Ni2AgAl (Fm-3m)

This crystal was derived from Ni2GaAl (Fm-3m) by replacing Ga by Ag.

The geometry is from PBEsol (VASP, 450 eV cutoff) under symmetry constraints. Values from the machine-learned potential PET-OMat-S and LDA (GPAW) follow a separate relaxation.

Computing times, on virtual CPUs of a shared server
Method | k-points | One run
PBEsol (VASP) | 11×11×11 | not given
LDA (GPAW) | 11×11×11 | 98 s on 2 CPUs
MS2 (GPAW) | 11×11×11 | 3.1 min on 2 CPUs
PET-OMat-S | n/a | under 1 s on 1 CPU
One run is the wall time to compute the 4-atom cell from scratch, at fixed geometry with those k-points, plus any analysis of its bands, orbitals and charges, which differs between methods.

A machine-learned potential finds that this structure, once disturbed, distorts and gains at least 14 meV per atom. The density of states is a broadened average over interpolated bands, and can be 20% or more from the value at the Fermi level itself. The properties listed below are for a state with no moment on Ni. The Fermi velocity is from interpolated bands, which at times puts it 10 to 20% too low.

{"space_group": "Fm-3m (No. 225)", "abc_angstrom": [5.867, 5.867, 5.867], "angles": [90, 90, 90], "sites": [["Al", "4b", 0, 0, 0.5], ["Ni", "8c", 0.25, 0.25, 0.25], ["Ag", "4a", 0, 0, 0]]}

At 0 K, PBEsol finds it unstable against strain.

Property | PBEsol | PET-OMat-S | LDA
Formation energy (eV/atom) | −0.213 | −0.190 | −0.226
Volume per atom (Å³) | 12.62 | 13.10 | 12.23
Density of states at E_F (states/eV per atom) | 0.58 | n/a | 0.55
Highest phonon at Γ (cm⁻¹) | 277 | 265 | 283
Mean Fermi velocity (10⁵ m/s) | 5.2 | n/a | 5.5

It has no band gap in PBEsol, and the states at the Fermi level are mainly Ni d.